Relaxed structures: HfSiO4

In HfSiO4, a fraction x of the Hf atoms was replaced by Zr. Every composition used one cell of 12 atoms with 2 of these sites, and the atoms and the lattice relaxed.

HfSiO4 (I41/amd), relaxed in PBE (Quantum ESPRESSO):
{"group": "I4_1/amd", "origin": 2, "cell": {"a": 6.643, "c": 6.013}, "sites": [["Hf", "4b", 0, 0.25, 0.375], ["O", "16h", 0, 0.0657, 0.6939], ["Si", "4a", 0, 0.25, 0.875]]}

HfSiO4 (I41/amd), relaxed in LDA (SIESTA):
{"group": "I4_1/amd", "origin": 2, "cell": {"a": 6.501, "c": 5.915}, "sites": [["Hf", "4b", 0, 0.25, 0.375], ["O", "16h", 0, 0.0644, 0.6919], ["Si", "4a", 0, 0.25, 0.875]]}
